Relaxed structures: Nb2V3Al

Biaxial strain was applied to Nb2V3Al in the (11-20) plane. Positive strain is tensile. Indices refer to the conventional cell of the ordered crystal (R-3m). The atoms and the rest of the lattice relaxed, so that the only stress is the imposed one.

Nb2V3Al (R-3m), -2.4% biaxial strain in the (11-20) plane, relaxed in r2SCAN:
{"group": "C2/m", "cell": {"a": 8.295, "b": 5.033, "c": 5.089, "beta": 122.91}, "sites": [["Al", "2a", 0, 0, 0], ["Nb", "4i", 0.1241, 0.5, 0.8773], ["V", "2c", 0, 0, 0.5], ["V", "4f", 0.25, 0.25, 0.5]]}

Nb2V3Al (R-3m), -2.4% biaxial strain in the (11-20) plane, relaxed in PBEsol:
{"group": "C2/m", "cell": {"a": 8.228, "b": 4.993, "c": 5.054, "beta": 122.86}, "sites": [["Al", "2a", 0, 0, 0], ["Nb", "4i", 0.1238, 0.5, 0.8768], ["V", "2c", 0, 0, 0.5], ["V", "4f", 0.25, 0.25, 0.5]]}

Nb2V3Al (R-3m), -2.4% biaxial strain in the (11-20) plane, relaxed in r2SCAN+SOC:
{"group": "C2/m", "cell": {"a": 8.293, "b": 5.032, "c": 5.089, "beta": 122.9}, "sites": [["Al", "2a", 0, 0, 0], ["Nb", "4i", 0.1241, 0.5, 0.8772], ["V", "2c", 0, 0, 0.5], ["V", "4f", 0.25, 0.25, 0.5]]}

Nb2V3Al (R-3m), -2.4% biaxial strain in the (11-20) plane, relaxed in HSE06:
{"group": "C2/m", "cell": {"a": 8.255, "b": 5.014, "c": 5.069, "beta": 122.88}, "sites": [["Al", "2a", 0, 0, 0], ["Nb", "4i", 0.1246, 0.5, 0.8782], ["V", "2c", 0, 0, 0.5], ["V", "4f", 0.25, 0.25, 0.5]]}

Nb2V3Al (R-3m), -2.4% biaxial strain in the (11-20) plane, relaxed in HSE12s:
{"group": "C2/m", "cell": {"a": 8.248, "b": 5.008, "c": 5.063, "beta": 122.89}, "sites": [["Al", "2a", 0, 0, 0], ["Nb", "4i", 0.1251, 0.5, 0.879], ["V", "2c", 0, 0, 0.5], ["V", "4f", 0.25, 0.25, 0.5]]}

Nb2V3Al (R-3m), -1.2% biaxial strain in the (11-20) plane, relaxed in r2SCAN:
{"group": "C2/m", "cell": {"a": 8.397, "b": 4.97, "c": 5.151, "beta": 122.91}, "sites": [["Al", "2a", 0, 0, 0], ["Nb", "4i", 0.1248, 0.5, 0.8771], ["V", "2c", 0, 0, 0.5], ["V", "4f", 0.25, 0.25, 0.5]]}

Nb2V3Al (R-3m), -1.2% biaxial strain in the (11-20) plane, relaxed in PBEsol:
{"group": "C2/m", "cell": {"a": 8.329, "b": 4.93, "c": 5.116, "beta": 122.86}, "sites": [["Al", "2a", 0, 0, 0], ["Nb", "4i", 0.1246, 0.5, 0.8766], ["V", "2c", 0, 0, 0.5], ["V", "4f", 0.25, 0.25, 0.5]]}

Nb2V3Al (R-3m), -1.2% biaxial strain in the (11-20) plane, relaxed in r2SCAN+SOC:
{"group": "C2/m", "cell": {"a": 8.395, "b": 4.97, "c": 5.152, "beta": 122.9}, "sites": [["Al", "2a", 0, 0, 0], ["Nb", "4i", 0.1248, 0.5, 0.877], ["V", "2c", 0, 0, 0.5], ["V", "4f", 0.25, 0.25, 0.5]]}

Nb2V3Al (R-3m), -1.2% biaxial strain in the (11-20) plane, relaxed in HSE06:
{"group": "C2/m", "cell": {"a": 8.357, "b": 4.951, "c": 5.131, "beta": 122.88}, "sites": [["Al", "2a", 0, 0, 0], ["Nb", "4i", 0.1252, 0.5, 0.8782], ["V", "2c", 0, 0, 0.5], ["V", "4f", 0.25, 0.25, 0.5]]}

Nb2V3Al (R-3m), -1.2% biaxial strain in the (11-20) plane, relaxed in HSE12s:
{"group": "C2/m", "cell": {"a": 8.349, "b": 4.944, "c": 5.125, "beta": 122.89}, "sites": [["Al", "2a", 0, 0, 0], ["Nb", "4i", 0.1256, 0.5, 0.8792], ["V", "2c", 0, 0, 0.5], ["V", "4f", 0.25, 0.25, 0.5]]}

Nb2V3Al (R-3m), +1.2% biaxial strain in the (11-20) plane, relaxed in r2SCAN:
{"group": "C2/m", "cell": {"a": 8.601, "b": 4.844, "c": 5.277, "beta": 122.91}, "sites": [["Al", "2a", 0, 0, 0], ["Nb", "4i", 0.1262, 0.5, 0.8754], ["V", "2c", 0, 0, 0.5], ["V", "4f", 0.25, 0.25, 0.5]]}

Nb2V3Al (R-3m), +1.2% biaxial strain in the (11-20) plane, relaxed in PBEsol:
{"group": "C2/m", "cell": {"a": 8.531, "b": 4.807, "c": 5.24, "beta": 122.86}, "sites": [["Al", "2a", 0, 0, 0], ["Nb", "4i", 0.1261, 0.5, 0.8751], ["V", "2c", 0, 0, 0.5], ["V", "4f", 0.25, 0.25, 0.5]]}

Nb2V3Al (R-3m), +1.2% biaxial strain in the (11-20) plane, relaxed in r2SCAN+SOC:
{"group": "C2/m", "cell": {"a": 8.599, "b": 4.843, "c": 5.277, "beta": 122.9}, "sites": [["Al", "2a", 0, 0, 0], ["Nb", "4i", 0.1261, 0.5, 0.8754], ["V", "2c", 0, 0, 0.5], ["V", "4f", 0.25, 0.25, 0.5]]}

Nb2V3Al (R-3m), +1.2% biaxial strain in the (11-20) plane, relaxed in HSE06:
{"group": "C2/m", "cell": {"a": 8.56, "b": 4.811, "c": 5.256, "beta": 122.88}, "sites": [["Al", "2a", 0, 0, 0], ["Nb", "4i", 0.1263, 0.5, 0.8753], ["V", "2c", 0, 0, 0.5], ["V", "4f", 0.25, 0.25, 0.5]]}

Nb2V3Al (R-3m), +1.2% biaxial strain in the (11-20) plane, relaxed in HSE12s:
{"group": "C2/m", "cell": {"a": 8.552, "b": 4.807, "c": 5.249, "beta": 122.89}, "sites": [["Al", "2a", 0, 0, 0], ["Nb", "4i", 0.1263, 0.5, 0.8757], ["V", "2c", 0, 0, 0.5], ["V", "4f", 0.25, 0.25, 0.5]]}

Nb2V3Al (R-3m), +2.4% biaxial strain in the (11-20) plane, relaxed in r2SCAN:
{"group": "C2/m", "cell": {"a": 8.703, "b": 4.784, "c": 5.339, "beta": 122.91}, "sites": [["Al", "2a", 0, 0, 0], ["Nb", "4i", 0.1267, 0.5, 0.8738], ["V", "2c", 0, 0, 0.5], ["V", "4f", 0.25, 0.25, 0.5]]}

Nb2V3Al (R-3m), +2.4% biaxial strain in the (11-20) plane, relaxed in PBEsol:
{"group": "C2/m", "cell": {"a": 8.632, "b": 4.748, "c": 5.303, "beta": 122.86}, "sites": [["Al", "2a", 0, 0, 0], ["Nb", "4i", 0.1268, 0.5, 0.8736], ["V", "2c", 0, 0, 0.5], ["V", "4f", 0.25, 0.25, 0.5]]}

Nb2V3Al (R-3m), +2.4% biaxial strain in the (11-20) plane, relaxed in r2SCAN+SOC:
{"group": "C2/m", "cell": {"a": 8.701, "b": 4.783, "c": 5.34, "beta": 122.9}, "sites": [["Al", "2a", 0, 0, 0], ["Nb", "4i", 0.1267, 0.5, 0.8738], ["V", "2c", 0, 0, 0.5], ["V", "4f", 0.25, 0.25, 0.5]]}

Nb2V3Al (R-3m), +2.4% biaxial strain in the (11-20) plane, relaxed in HSE06:
{"group": "C2/m", "cell": {"a": 8.661, "b": 4.743, "c": 5.318, "beta": 122.88}, "sites": [["Al", "2a", 0, 0, 0], ["Nb", "4i", 0.1266, 0.5, 0.8724], ["V", "2c", 0, 0, 0.5], ["V", "4f", 0.25, 0.25, 0.5]]}

Nb2V3Al (R-3m), +2.4% biaxial strain in the (11-20) plane, relaxed in HSE12s:
{"group": "C2/m", "cell": {"a": 8.653, "b": 4.737, "c": 5.312, "beta": 122.89}, "sites": [["Al", "2a", 0, 0, 0], ["Nb", "4i", 0.1262, 0.5, 0.8721], ["V", "2c", 0, 0, 0.5], ["V", "4f", 0.25, 0.25, 0.5]]}

Nb2V3Al (R-3m), +2.4% biaxial strain in the (11-20) plane, other dimensions held, relaxed in r2SCAN:
{"group": "C2/m", "cell": {"a": 8.703, "b": 4.907, "c": 5.339, "beta": 122.91}, "sites": [["Al", "2a", 0, 0, 0], ["Nb", "4i", 0.1261, 0.5, 0.8751], ["V", "2c", 0, 0, 0.5], ["V", "4f", 0.25, 0.25, 0.5]]}

Nb2V3Al (R-3m), +2.4% biaxial strain in the (11-20) plane, other dimensions held, relaxed in PBEsol:
{"group": "C2/m", "cell": {"a": 8.632, "b": 4.867, "c": 5.303, "beta": 122.86}, "sites": [["Al", "2a", 0, 0, 0], ["Nb", "4i", 0.126, 0.5, 0.8748], ["V", "2c", 0, 0, 0.5], ["V", "4f", 0.25, 0.25, 0.5]]}

Nb2V3Al (R-3m), +2.4% biaxial strain in the (11-20) plane, other dimensions held, relaxed in r2SCAN+SOC:
{"group": "C2/m", "cell": {"a": 8.701, "b": 4.906, "c": 5.34, "beta": 122.9}, "sites": [["Al", "2a", 0, 0, 0], ["Nb", "4i", 0.1261, 0.5, 0.8751], ["V", "2c", 0, 0, 0.5], ["V", "4f", 0.25, 0.25, 0.5]]}

Nb2V3Al (R-3m), +2.4% biaxial strain in the (11-20) plane, other dimensions held, relaxed in HSE06:
{"group": "C2/m", "cell": {"a": 8.661, "b": 4.883, "c": 5.318, "beta": 122.88}, "sites": [["Al", "2a", 0, 0, 0], ["Nb", "4i", 0.1262, 0.5, 0.8752], ["V", "2c", 0, 0, 0.5], ["V", "4f", 0.25, 0.25, 0.5]]}

Nb2V3Al (R-3m), +2.4% biaxial strain in the (11-20) plane, other dimensions held, relaxed in HSE12s:
{"group": "C2/m", "cell": {"a": 8.653, "b": 4.879, "c": 5.312, "beta": 122.89}, "sites": [["Al", "2a", 0, 0, 0], ["Nb", "4i", 0.1263, 0.5, 0.8762], ["V", "2c", 0, 0, 0.5], ["V", "4f", 0.25, 0.25, 0.5]]}
